Computed properties of PtCu4Ga (P6/mmm)

This crystal was modelled from PtCu4Zn (P6/mmm) by replacing Zn by Ga.

Method
r2SCAN: meta-GGA DFT (our DFT code), gave the structure
PBEsol: plane-wave DFT (our DFT code), relaxed for itself

Computing times, on virtual CPUs of a shared AMD EPYC server
Method | k-points | One run
r2SCAN (our DFT code) | 11×11×8 | 40 s on 1 CPU
PBEsol (our DFT code) | 11×11×8 | 34 s on 1 CPU
r2SCAN+SOC (our DFT code) | 11×11×8 | 54 s on 2 CPUs
MS0 (VASP) | 11×11×8 | not given
HSE06 (our DFT code) | 9×9×7 | 31 s on 6 CPUs
HSEsol+SOC (our DFT code) | 9×9×7 | 90 s on 16 CPUs
One run is the wall time to compute the 6-atom cell from scratch, at fixed geometry with those k-points, plus any analysis of its bands, orbitals and charges, which differs between methods.

The plasma energy is the unscreened one, from the bands' slopes on the Fermi surface, which was sampled on a fine grid of its own, and not on the k-mesh. It is not the plasmon's energy, which is shifted by transitions between bands. Among metals that have been measured, Drude fits to optical data mostly come within 10% of such values for simple and noble metals. They are up to about 40% lower for transition metals and their compounds, and lower still for strongly correlated ones. The mean over directions is a root mean square. Spin-orbit coupling can matter with Pt: in tests on metals with 5d elements, it lowered the plasma energy by 5% typically and 17% at most. The product ρλ of resistivity and mean free path follows from the Fermi surface alone, which was sampled on a fine grid of its own, and not on the k-mesh. It assumes one mean free path λ for all electrons, and gives neither ρ nor λ by itself. The smaller it is, the less resistivity a thin film's or wire's surfaces add. As a guide to real films it is rough: among metals that have been measured, fits to resistivity against thickness match it for some, and are larger for most, at times tenfold. The mean over directions is a harmonic one. Spin-orbit coupling can matter with Pt: in tests on W and Pt, it raised ρλ by 10 to 25%.

Structure
Hexagonal, P6/mmm (No. 191), with a = 4.168 Å, c = 5.051 Å
Cu 4h (1/3, 2/3, 1/4)
Ga 1b (0, 0, 1/2)
Pt 1a (0, 0, 0)

Properties
Property | r2SCAN | PBEsol
Formation energy (eV/atom) | −0.163 | −0.153
Volume per atom (Å³) | 12.67 | 12.51
Drude plasma energy (mean over directions), in eV | 7.14 | 6.99
Resistivity times mean free path, ρλ (mean over directions), in 10⁻¹⁶ Ω m² | 8.54 | 8.39

It has no band gap in r2SCAN. It has none in HSE06 or HSEsol+SOC either.

Stability
At 0 K, PBEsol finds it unstable, with imaginary vibration at the zone centre (down to 46i cm⁻¹).